Relaxed structures: AuCu3Sn2Bi2

Films of AuCu3Sn2Bi2 with (11-20) faces were cut to different thicknesses. Each has the bulk's composition, and bare surfaces. The in-plane lattice was held at the bulk's, and all atoms relaxed.

AuCu3Sn2Bi2 (P3m1), relaxed in r2SCAN:
{"group": "P3m1", "cell": {"a": 4.319, "c": 10.436}, "sites": [["Au", "1a", 0, 0, 0.5093], ["Bi", "1b", "1/3", "2/3", 0.1154], ["Bi", "1c", "2/3", "1/3", 0.3639], ["Cu", "1a", 0, 0, 0.2405], ["Cu", "1a", 0, 0, 0.7596], ["Cu", "1a", 0, 0, 0.9931], ["Sn", "1b", "1/3", "2/3", 0.6443], ["Sn", "1c", "2/3", "1/3", 0.8737]]}

AuCu3Sn2Bi2 (P3m1), relaxed in PBEsol:
{"group": "P3m1", "cell": {"a": 4.297, "c": 10.329}, "sites": [["Au", "1a", 0, 0, 0.5084], ["Bi", "1b", "1/3", "2/3", 0.1158], ["Bi", "1c", "2/3", "1/3", 0.3637], ["Cu", "1a", 0, 0, 0.2409], ["Cu", "1a", 0, 0, 0.7594], ["Cu", "1a", 0, 0, 0.9938], ["Sn", "1b", "1/3", "2/3", 0.6434], ["Sn", "1c", "2/3", "1/3", 0.8747]]}

The (11-20) surface of AuCu3Sn2Bi2 (P3m1), 4.3 Å film, relaxed in r2SCAN:
16
Lattice="10.4362 0 0 0 7.4806 0 0 0 15.1489" pbc="T T F"
Bi 6.803 5.91 6.265
Bi 9.164 1.497 6.39
Sn 3.73 1.57 6.397
Sn 1.224 5.968 6.618
Cu 10.41 3.774 6.886
Cu 7.883 3.68 6.979
Cu 2.539 3.792 6.985
Au 5.211 3.731 7.104
Au 5.211 7.471 8.044
Cu 2.539 0.052 8.163
Cu 7.883 7.42 8.17
Cu 10.41 0.033 8.263
Sn 1.224 2.228 8.531
Bi 9.164 5.238 8.759
Sn 3.73 5.31 8.752
Bi 6.803 2.17 8.883

The (11-20) surface of AuCu3Sn2Bi2 (P3m1), 4.3 Å film, relaxed in PBEsol:
16
Lattice="10.3298 0 0 0 7.442 0 0 0 15.1489" pbc="T T F"
Bi 6.741 5.931 6.303
Bi 9.073 1.433 6.417
Sn 3.689 1.527 6.433
Sn 1.195 5.98 6.623
Cu 10.311 3.751 6.804
Cu 7.81 3.655 6.884
Cu 2.504 3.779 6.918
Au 5.161 3.713 7.027
Au 5.161 7.434 8.122
Cu 2.504 0.058 8.231
Cu 10.311 0.03 8.345
Cu 7.81 7.376 8.265
Sn 1.195 2.259 8.526
Sn 3.689 5.248 8.715
Bi 9.073 5.154 8.732
Bi 6.741 2.21 8.846

The (11-20) surface of AuCu3Sn2Bi2 (P3m1), 6.4 Å film, relaxed in r2SCAN:
24
Lattice="10.4362 0 0 0 7.4806 0 0 0 17.2977" pbc="T T F"
Bi 6.601 6.306 6.259
Bi 9.208 1.256 6.398
Au 5.185 3.805 6.607
Cu 7.884 3.785 6.566
Sn 3.84 1.309 6.658
Cu 0.001 3.684 6.783
Cu 2.543 3.704 6.808
Sn 1.25 6.062 6.809
Cu 2.543 0.013 8.649
Cu 7.901 0.013 8.649
Cu 10.393 0.068 8.649
Sn 1.252 2.309 8.649
Bi 6.762 2.393 8.649
Sn 3.837 5.117 8.649
Bi 9.044 5.139 8.649
Au 5.262 7.413 8.649
Cu 0.001 3.684 10.515
Cu 2.543 3.704 10.489
Sn 1.25 6.062 10.489
Sn 3.84 1.309 10.64
Au 5.185 3.805 10.691
Cu 7.884 3.785 10.731
Bi 9.208 1.256 10.9
Bi 6.601 6.306 11.038

The (11-20) surface of AuCu3Sn2Bi2 (P3m1), 6.4 Å film, relaxed in PBEsol:
24
Lattice="10.3298 0 0 0 7.442 0 0 0 17.2977" pbc="T T F"
Bi 6.547 6.283 6.293
Bi 9.119 1.225 6.423
Au 5.136 3.787 6.601
Cu 7.808 3.755 6.556
Sn 3.797 1.303 6.658
Cu 0.001 3.667 6.757
Cu 2.512 3.694 6.776
Sn 1.232 6.053 6.781
Cu 2.516 0.011 8.649
Cu 7.82 0.009 8.649
Cu 10.301 0.063 8.649
Sn 1.24 2.325 8.649
Bi 6.673 2.4 8.649
Sn 3.784 5.068 8.649
Bi 8.955 5.085 8.649
Au 5.2 7.367 8.649
Cu 0.001 3.667 10.541
Cu 2.512 3.694 10.522
Sn 1.232 6.053 10.517
Sn 3.797 1.303 10.64
Au 5.136 3.787 10.696
Cu 7.808 3.755 10.742
Bi 9.119 1.225 10.875
Bi 6.547 6.283 11.005

The (11-20) surface of AuCu3Sn2Bi2 (P3m1), 8.6 Å film, relaxed in r2SCAN:
32
Lattice="10.4362 0 0 0 7.4806 0 0 0 19.4466" pbc="T T F"
Bi 6.737 6.176 6.367
Sn 3.569 1.309 6.55
Bi 9.209 1.339 6.508
Cu 7.896 3.742 6.64
Au 5.136 3.766 6.626
Cu 2.53 3.748 6.738
Cu 0.055 3.766 6.699
Sn 1.412 6.152 6.656
Au 5.158 7.409 8.509
Cu 0.048 0.037 8.645
Sn 1.3 2.404 8.632
Bi 6.649 2.384 8.626
Bi 9.185 5.111 8.613
Cu 7.907 7.474 8.614
Sn 3.747 5.037 8.706
Cu 2.515 7.471 8.731
Sn 3.747 1.296 10.741
Cu 2.515 3.731 10.715
Bi 9.185 1.37 10.834
Cu 7.907 3.733 10.832
Cu 0.048 3.778 10.801
Sn 1.3 6.144 10.815
Bi 6.649 6.124 10.821
Au 5.158 3.669 10.938
Cu 0.055 0.026 12.748
Cu 2.53 0.008 12.709
Au 5.136 0.026 12.821
Cu 7.896 0.002 12.807
Sn 1.412 2.412 12.791
Sn 3.569 5.049 12.897
Bi 9.209 5.079 12.939
Bi 6.737 2.436 13.08

The (11-20) surface of AuCu3Sn2Bi2 (P3m1), 8.6 Å film, relaxed in PBEsol:
32
Lattice="10.3298 0 0 0 7.442 0 0 0 19.4466" pbc="T T F"
Bi 6.671 6.168 6.387
Bi 9.124 1.294 6.525
Sn 3.567 1.318 6.572
Cu 7.816 3.715 6.621
Au 5.096 3.757 6.616
Cu 0.044 3.735 6.686
Cu 2.499 3.742 6.736
Sn 1.353 6.135 6.661
Au 5.115 7.371 8.528
Sn 1.279 2.407 8.648
Bi 6.576 2.394 8.632
Bi 9.087 5.055 8.623
Cu 7.826 7.433 8.63
Cu 0.043 0.029 8.671
Sn 3.721 4.993 8.717
Cu 2.493 7.431 8.719
Sn 3.721 1.272 10.73
Cu 2.493 3.71 10.728
Bi 9.087 1.334 10.824
Cu 7.826 3.712 10.816
Cu 0.043 3.75 10.775
Sn 1.279 6.128 10.799
Bi 6.576 6.115 10.814
Au 5.115 3.65 10.918
Cu 2.499 0.021 12.71
Cu 0.044 0.014 12.761
Au 5.096 0.036 12.831
Sn 1.353 2.414 12.785
Cu 7.816 7.436 12.825
Sn 3.567 5.039 12.874
Bi 9.124 5.015 12.922
Bi 6.671 2.447 13.059

The (11-20) surface of AuCu3Sn2Bi2 (P3m1), 10.7 Å film, relaxed in r2SCAN:
40
Lattice="10.4362 0 0 0 7.4806 0 0 0 21.5954" pbc="T T F"
Bi 6.685 6.185 6.368
Bi 9.306 1.315 6.502
Sn 3.579 1.318 6.589
Cu 7.905 3.739 6.632
Au 5.125 3.77 6.624
Sn 1.364 6.168 6.7
Cu 0.06 3.751 6.763
Cu 2.52 3.755 6.786
Au 5.159 7.442 8.521
Bi 6.659 2.399 8.631
Cu 7.913 7.479 8.575
Cu 0.052 0.022 8.678
Sn 1.31 2.377 8.684
Sn 3.739 5.08 8.697
Bi 9.163 5.099 8.654
Cu 2.525 0.005 8.791
Sn 3.836 1.23 10.798
Bi 9.183 1.267 10.798
Cu 0.067 3.721 10.798
Cu 2.506 3.719 10.798
Au 5.126 3.722 10.798
Cu 7.909 3.741 10.798
Sn 1.289 6.178 10.798
Bi 6.591 6.224 10.798
Cu 2.525 0.005 12.804
Cu 0.052 0.022 12.918
Sn 1.31 2.377 12.911
Sn 3.739 5.08 12.898
Bi 9.163 5.099 12.941
Bi 6.659 2.399 12.964
Cu 7.913 7.479 13.02
Au 5.159 7.442 13.075
Cu 0.06 3.751 14.832
Cu 2.52 3.755 14.809
Sn 1.364 6.168 14.896
Sn 3.579 1.318 15.007
Cu 7.905 3.739 14.963
Au 5.125 3.77 14.972
Bi 9.306 1.315 15.093
Bi 6.685 6.185 15.228

The (11-20) surface of AuCu3Sn2Bi2 (P3m1), 10.7 Å film, relaxed in PBEsol:
40
Lattice="10.3298 0 0 0 7.442 0 0 0 21.5954" pbc="T T F"
Bi 6.635 6.168 6.394
Bi 9.204 1.272 6.521
Sn 3.556 1.325 6.61
Cu 7.825 3.707 6.618
Au 5.084 3.755 6.621
Cu 0.047 3.718 6.745
Sn 1.324 6.145 6.715
Cu 2.49 3.749 6.776
Au 5.112 7.406 8.53
Bi 6.584 2.405 8.638
Cu 7.83 7.436 8.598
Cu 0.046 0.021 8.7
Sn 1.292 2.386 8.7
Sn 3.708 5.039 8.706
Bi 9.071 5.046 8.664
Cu 2.502 0.007 8.793
Sn 3.799 1.224 10.798
Bi 9.089 1.256 10.798
Cu 0.059 3.705 10.798
Cu 2.488 3.703 10.798
Au 5.09 3.705 10.798
Cu 7.824 3.722 10.798
Sn 1.271 6.151 10.798
Bi 6.529 6.204 10.798
Cu 2.502 0.007 12.802
Cu 0.046 0.021 12.895
Sn 1.292 2.386 12.895
Sn 3.708 5.039 12.889
Bi 9.071 5.046 12.932
Bi 6.584 2.405 12.958
Cu 7.83 7.436 12.997
Au 5.112 7.406 13.065
Cu 2.49 3.749 14.819
Cu 0.047 3.718 14.85
Sn 1.324 6.145 14.88
Sn 3.556 1.325 14.985
Cu 7.825 3.707 14.977
Au 5.084 3.755 14.974
Bi 9.204 1.272 15.074
Bi 6.635 6.168 15.201
